Relaxed structures: Ru2Al3

In Ru2Al3, one Ru atom in 10 was replaced by Cd or Pt. All runs used one cell of 25 atoms, in which the atoms and the lattice relaxed.

Cd substituting for Ru in Ru2Al3 (I4/mmm), 1 in 10, relaxed in r2SCAN:
{"group": "I4", "cell": {"a": 6.916, "c": 14.477}, "sites": [["Al", "2a", 0, 0, 0.0082], ["Al", "2a", 0, 0, 0.2005], ["Al", "2a", 0, 0, 0.3891], ["Al", "8c", 0.1034, 0.2964, 0.8926], ["Al", "8c", 0.1042, 0.3159, 0.5013], ["Al", "8c", 0.1068, 0.3193, 0.7048], ["Cd", "2a", 0, 0, 0.6003], ["Ru", "2a", 0, 0, 0.8016], ["Ru", "8c", 0.1022, 0.3008, 0.3064], ["Ru", "8c", 0.1066, 0.302, 0.0949]]}

Cd substituting for Ru in Ru2Al3 (I4/mmm), 1 in 10, relaxed in PBEsol:
{"group": "I4", "cell": {"a": 6.91, "c": 14.436}, "sites": [["Al", "2a", 0, 0, 0.0084], ["Al", "2a", 0, 0, 0.2005], ["Al", "2a", 0, 0, 0.389], ["Al", "8c", 0.1033, 0.2965, 0.8926], ["Al", "8c", 0.1042, 0.3154, 0.5014], ["Al", "8c", 0.1066, 0.3184, 0.7046], ["Cd", "2a", 0, 0, 0.6002], ["Ru", "2a", 0, 0, 0.8013], ["Ru", "8c", 0.1023, 0.3009, 0.3062], ["Ru", "8c", 0.1064, 0.302, 0.0953]]}

Cd substituting for Ru in Ru2Al3 (I4/mmm), 1 in 10, relaxed in r2SCAN+SOC:
{"group": "I4", "cell": {"a": 6.917, "c": 14.473}, "sites": [["Al", "2a", 0, 0, 0.0081], ["Al", "2a", 0, 0, 0.2005], ["Al", "2a", 0, 0, 0.3891], ["Al", "8c", 0.1034, 0.2963, 0.8927], ["Al", "8c", 0.1041, 0.3159, 0.5012], ["Al", "8c", 0.1068, 0.3193, 0.7048], ["Cd", "2a", 0, 0, 0.6003], ["Ru", "2a", 0, 0, 0.8016], ["Ru", "8c", 0.1022, 0.3008, 0.3064], ["Ru", "8c", 0.1066, 0.302, 0.0949]]}

Cd substituting for Ru in Ru2Al3 (I4/mmm), 1 in 10, relaxed in HSE06:
{"group": "I4", "cell": {"a": 6.889, "c": 14.494}, "sites": [["Al", "2a", 0, 0, 0.6095], ["Al", "2a", 0, 0, 0.8006], ["Al", "2a", 0, 0, 0.988], ["Al", "8c", 0.1035, 0.296, 0.4917], ["Al", "8c", 0.1048, 0.3175, 0.1015], ["Al", "8c", 0.1074, 0.3205, 0.3053], ["Cd", "2a", 0, 0, 0.2001], ["Ru", "2a", 0, 0, 0.4018], ["Ru", "8c", 0.1023, 0.301, 0.9066], ["Ru", "8c", 0.1071, 0.3022, 0.6949]]}

Pt substituting for Ru in Ru2Al3 (I4/mmm), 1 in 10, relaxed in r2SCAN:
{"group": "I4", "cell": {"a": 6.872, "c": 14.372}, "sites": [["Al", "2a", 0, 0, 0.6072], ["Al", "2a", 0, 0, 0.8006], ["Al", "2a", 0, 0, 0.9912], ["Al", "8c", 0.1014, 0.3079, 0.1041], ["Al", "8c", 0.1016, 0.2977, 0.4932], ["Al", "8c", 0.1019, 0.3069, 0.3024], ["Pt", "2a", 0, 0, 0.1941], ["Ru", "2a", 0, 0, 0.4032], ["Ru", "8c", 0.1006, 0.3003, 0.9064], ["Ru", "8c", 0.1045, 0.3007, 0.6948]]}

Pt substituting for Ru in Ru2Al3 (I4/mmm), 1 in 10, relaxed in PBEsol:
{"group": "I4", "cell": {"a": 6.865, "c": 14.346}, "sites": [["Al", "2a", 0, 0, 0.0074], ["Al", "2a", 0, 0, 0.2006], ["Al", "2a", 0, 0, 0.3911], ["Al", "8c", 0.1014, 0.3077, 0.5042], ["Al", "8c", 0.1016, 0.2977, 0.8931], ["Al", "8c", 0.1019, 0.3067, 0.7023], ["Pt", "2a", 0, 0, 0.5946], ["Ru", "2a", 0, 0, 0.8029], ["Ru", "8c", 0.1006, 0.3004, 0.3062], ["Ru", "8c", 0.1046, 0.3008, 0.095]]}

Pt substituting for Ru in Ru2Al3 (I4/mmm), 1 in 10, relaxed in r2SCAN+SOC:
{"group": "I4", "cell": {"a": 6.873, "c": 14.368}, "sites": [["Al", "2a", 0, 0, 0.0072], ["Al", "2a", 0, 0, 0.2006], ["Al", "2a", 0, 0, 0.3914], ["Al", "8c", 0.1014, 0.3078, 0.5041], ["Al", "8c", 0.1016, 0.2977, 0.8932], ["Al", "8c", 0.1019, 0.3068, 0.7024], ["Pt", "2a", 0, 0, 0.5941], ["Ru", "2a", 0, 0, 0.803], ["Ru", "8c", 0.1006, 0.3003, 0.3064], ["Ru", "8c", 0.1045, 0.3007, 0.0948]]}

Pt substituting for Ru in Ru2Al3 (I4/mmm), 1 in 10, relaxed in HSE06:
{"group": "I4", "cell": {"a": 6.846, "c": 14.374}, "sites": [["Al", "2a", 0, 0, 0.6083], ["Al", "2a", 0, 0, 0.8006], ["Al", "2a", 0, 0, 0.9902], ["Al", "8c", 0.1016, 0.2976, 0.4923], ["Al", "8c", 0.1017, 0.3086, 0.1047], ["Al", "8c", 0.1022, 0.3075, 0.3026], ["Pt", "2a", 0, 0, 0.1941], ["Ru", "2a", 0, 0, 0.4033], ["Ru", "8c", 0.1006, 0.3004, 0.9066], ["Ru", "8c", 0.1049, 0.3009, 0.6947]]}
